Relaxed structures: GeSi3O8

One point defect at a time was put into GeSi3O8: O vacancy (site 2 of 3); O vacancy (site 3 of 3); Si vacancy (site 2 of 2). The perfect cell has 24 atoms. Its lattice was held, and the atoms relaxed.

A neutral O vacancy (site 2 of 3) in GeSi3O8 (Cmmm), 24-atom cell, relaxed in PBEsol:
23
Lattice="5.9881 0 0 0 -6.0344 0 -2.9941 3.0172 -5.4656" pbc="T T T"
O -0.083 -1.867 -5.427
O 3.015 -1.191 -5.424
O 3.015 1.191 -5.424
O -0.083 1.867 -5.427
O 1.799 -3.017 -4.179
O -1.21 0 -4.154
O 1.161 0 -4.174
Si 0.123 -3.017 -4.102
Si 2.969 0 -4.082
Ge 3.36 -3.017 -2.934
Ge -0.027 0 -2.751
O -0.026 -4.133 -2.738
O -0.026 -1.901 -2.738
O 2.961 -1.119 -2.719
O 2.961 1.119 -2.719
Si 0.083 -3.017 -1.318
O 1.828 -3.017 -1.333
O 4.229 -3.017 -1.255
O 1.134 0 -1.287
Si 2.934 0 -1.341
O 4.752 0 -1.307
Si 2.954 -3.017 -0.042
Si 5.899 0 -0.016

A neutral O vacancy (site 3 of 3) in GeSi3O8 (Cmmm), 24-atom cell, relaxed in PBEsol:
{"group": "Imm2", "cell": {"a": 5.988, "b": 10.931, "c": 6.034}, "sites": [["Ge", "2a", 0, 0, 0.8888], ["Ge", "2b", 0, 0.5, 0.0002], ["O", "2a", 0, 0, 0.359], ["O", "2b", 0, 0.5, 0.3168], ["O", "2b", 0, 0.5, 0.6906], ["O", "4d", 0, 0.2509, 0.307], ["O", "4d", 0, 0.2511, 0.6965], ["O", "8e", 0.1978, 0.1283, 0.002], ["O", "8e", 0.1989, 0.3684, 0.0085], ["Si", "4d", 0, 0.1328, 0.4926], ["Si", "4d", 0, 0.246, 0.008], ["Si", "4d", 0, 0.3749, 0.5044]]}
